Relaxed structures: ZnS

In ZnS, one Zn atom in 18 was replaced by Al or Cd. All runs used one cell of 36 atoms, in which the atoms and the lattice relaxed.

Al substituting for Zn in ZnS (P63mc), 1 in 18, spin-polarized, relaxed in r2SCAN (VASP):
{"group": "R3m", "cell": {"a": 11.458, "c": 18.717}, "sites": [["Al", "3a", 0, 0, 0.889], ["S", "3a", 0, 0, 0.0101], ["S", "3a", 0, 0, 0.3475], ["S", "3a", 0, 0, 0.6806], ["S", "9b", 0.2171, 0.1086, 0.8484], ["S", "9b", 0.2213, 0.1106, 0.1797], ["S", "9b", 0.2221, 0.4442, 0.1811], ["S", "18c", 0.0007, 0.334, 0.0142], ["Zn", "3a", 0, 0, 0.2228], ["Zn", "3a", 0, 0, 0.5555], ["Zn", "9b", 0.2211, 0.4423, 0.7213], ["Zn", "9b", 0.2216, 0.1108, 0.7209], ["Zn", "9b", 0.2219, 0.1109, 0.3893], ["Zn", "18c", 0.0027, 0.336, 0.8896]]}

Al substituting for Zn in ZnS (P63mc), 1 in 18, spin-polarized, relaxed in PBEsol (GPAW):
{"group": "R3m", "cell": {"a": 11.396, "c": 18.614}, "sites": [["Al", "3a", 0, 0, 0.8888], ["S", "3a", 0, 0, 0.011], ["S", "3a", 0, 0, 0.3475], ["S", "3a", 0, 0, 0.6808], ["S", "9b", 0.2192, 0.1096, 0.848], ["S", "9b", 0.2212, 0.1106, 0.1796], ["S", "9b", 0.2221, 0.4443, 0.1812], ["S", "18c", 0.0009, 0.334, 0.0142], ["Zn", "3a", 0, 0, 0.2228], ["Zn", "3a", 0, 0, 0.5558], ["Zn", "9b", 0.2211, 0.4422, 0.7212], ["Zn", "9b", 0.2216, 0.1108, 0.3894], ["Zn", "9b", 0.2219, 0.111, 0.7208], ["Zn", "18c", 0.0029, 0.3361, 0.8896]]}

Cd substituting for Zn in ZnS (P63mc), 1 in 18, relaxed in r2SCAN (VASP):
{"group": "R3m", "cell": {"a": 11.472, "c": 18.821}, "sites": [["Cd", "3a", 0, 0, 0.889], ["S", "3a", 0, 0, 0.0223], ["S", "3a", 0, 0, 0.3474], ["S", "3a", 0, 0, 0.6808], ["S", "9b", 0.2149, 0.4299, 0.5101], ["S", "9b", 0.2217, 0.1109, 0.5137], ["S", "9b", 0.2218, 0.4436, 0.8486], ["S", "18c", 0.0004, 0.3322, 0.0133], ["Zn", "3a", 0, 0, 0.2227], ["Zn", "3a", 0, 0, 0.556], ["Zn", "9b", 0.2208, 0.4417, 0.3865], ["Zn", "9b", 0.2212, 0.4424, 0.7245], ["Zn", "9b", 0.2222, 0.1111, 0.3892], ["Zn", "18c", 0.0023, 0.3339, 0.2224]]}

Cd substituting for Zn in ZnS (P63mc), 1 in 18, relaxed in PBEsol (GPAW):
{"group": "R3m", "cell": {"a": 11.403, "c": 18.708}, "sites": [["Cd", "3a", 0, 0, 0.8896], ["S", "3a", 0, 0, 0.0222], ["S", "3a", 0, 0, 0.3472], ["S", "3a", 0, 0, 0.6806], ["S", "9b", 0.2155, 0.431, 0.5104], ["S", "9b", 0.2218, 0.1109, 0.5135], ["S", "9b", 0.2218, 0.4436, 0.8486], ["S", "18c", 0.0003, 0.3324, 0.0133], ["Zn", "3a", 0, 0, 0.2224], ["Zn", "3a", 0, 0, 0.5557], ["Zn", "9b", 0.221, 0.442, 0.7243], ["Zn", "9b", 0.2213, 0.4426, 0.3867], ["Zn", "9b", 0.2222, 0.1111, 0.389], ["Zn", "18c", 0.002, 0.3337, 0.2224]]}
